Crystal record: B4NPAs2 (Pmm2)

The starting structure is that of BN (P6_3/mmc), with 1/2 of the N replaced by As and 1/4 of the N replaced by P in one ordered arrangement.

Structure relaxed by PBE+D3(BJ) in the program VASP.

Computing times, on virtual CPUs of a shared server
Method | k-points | One run
PBE+D3(BJ) (VASP) | 8×4×4 | 61 s on 1 CPU
r2SCAN+rVV10 (VASP) | 8×4×4 | 2.6 min on 2 CPUs
HSE03 (VASP) | 4×2×3 | 2.9 min on 2 CPUs
One run is the wall time to compute the 8-atom cell from scratch, at fixed geometry with those k-points, plus any analysis of its bands, orbitals and charges, which differs between methods.

A machine-learned potential finds that this structure, once disturbed, distorts and gains at least 167 meV per atom. The formation energy's elemental references include orthorhombic P.

The crystal is orthorhombic (Pmm2). Its primitive cell in POSCAR format:
B4NPAs2
1.0
3.1256 0 0
0 6.9151 0
0 0 5.4613
B N P As
4 1 1 2
Direct
0 0.5 0.0582
0 0 0.0048
0.5 0.5 0.4592
0.5 0 0.484
0 0.5 0.3305
0.5 0 0.1608
0.5 0.5 0.8387
0 0 0.6638

Method | Formation energy (eV/atom) | Volume per atom (Å³)
PBE+D3(BJ) | 0.313 | 14.75

It has no band gap in PBE+D3(BJ).

In PBE+D3(BJ) it is unstable against its elements.